Orthorhombic CsScMn2F10 from first principles

The starting structure is that of CsSc3F10 (Pmma), with the Sc on one of its sites replaced by Mn.

VASP relaxed the atoms and the lattice in PBE+U, with PBE PAW potentials (F, Sc_sv, Mn_pv, Cs_sv), a 520 eV cutoff, Gaussian smearing of 0.05 eV, U = 3.9 eV on Mn d and 3×3×3 k-points along the computed cell's own vectors. r2SCAN was run once at that geometry, with no U, from the same starting spins. The spins are collinear and spin–orbit coupling is left out, so no moment has an orbital part. An atom's moment is the part within a sphere round it, so the atoms' moments needn't add up to the cell's. In a test, such moments on V to Ni lay typically 0.2 to 0.4 μB from measured ordered moments. In a test, a search of spin orders like the one below ended with antiparallel spins for three in four known antiferromagnets, and with parallel ones for seven in eight ferromagnets.

Computing times, on virtual CPUs of a shared Intel Xeon server
Method | k-points | Work | Runs | Total CPU time
PBE+U (VASP) | 3×3×3 | 1 cell of 28 atoms, relaxed | 7 | 5.5 h
r2SCAN (VASP) | 3×3×3 | 1 cell of 28 atoms, fixed geometry | 1 | 81 min
A total includes any relaxation, mostly from another method's geometry, and further runs for band edges, spin states, other properties or references, whose cells and meshes can differ.

A machine-learned potential finds that the relaxed structure, once disturbed, distorts and gains about 81 meV per atom or more. In a metal, r2SCAN tends to overstate moments. The PBE+U formation energy is against the pure elements, each relaxed by the same method but with no U on Mn. It includes the fitted corrections of Wang et al. (2021) that the Materials Project uses: −0.462 eV for each F and −1.668 eV for each Mn. In a test on known compounds, such values lay typically 0.05 eV per atom from measured enthalpies, and over 0.18 in one case of ten. It doesn't show whether the crystal is stable against other compounds.

The crystal is orthorhombic, Pmma (No. 51), with a = 7.807 Å, b = 7.450 Å, c = 6.984 Å. These and the sites are of the conventional cell, and the computed one has 28 atoms.

Element | Site | Position | Spin moment in PBE+U (μB) | Spin moment in r2SCAN (μB)
F | 4j | 0.5079, 1/2, 0.1647 | −0.02 | −0.02
F | 2a | 0, 0, 0 | −0.04 | −0.04
F | 8l | 0.0331, 0.1953, 0.6994 | 0.01 | 0.02
F | 4k | 1/4, 0.2692, 0.0293 | −0.04 | 0.00
F | 2e | 1/4, 0, 0.4338 | 0.00 | 0.00
Sc | 2c | 0, 0, 1/2 | 0.01 | 0.01
Mn | 4g | 0, 0.2665, 0 | 3.95 | 3.88
Cs | 2f | 1/4, 1/2, 0.4932 | 0.00 | 0.00

Property | Method and value
Net spin moment of the 28-atom cell | PBE+U gives 16.00 μB, r2SCAN gives 16.00 μB
Formation energy | PBE+U gives −3.170 eV/atom
Volume | PBE+U gives 14.51 Å³ per atom

In PBE+U the state given has parallel spins, and no gap or one of under 0.1 eV. Its spins started with sizes of 5 μB on Mn. The crystal was first relaxed from a start with parallel spins, and two other patterns of signs were then tried at that geometry. The first state is the one given. The nearest other had antiparallel spins that cancel, and lay 32 meV per atom of Mn above it. An order that wasn't tried may lie lower. The relaxation kept the symmetry of the atoms and their starting spins. Any distortions of under 0.02 Å were then averaged out.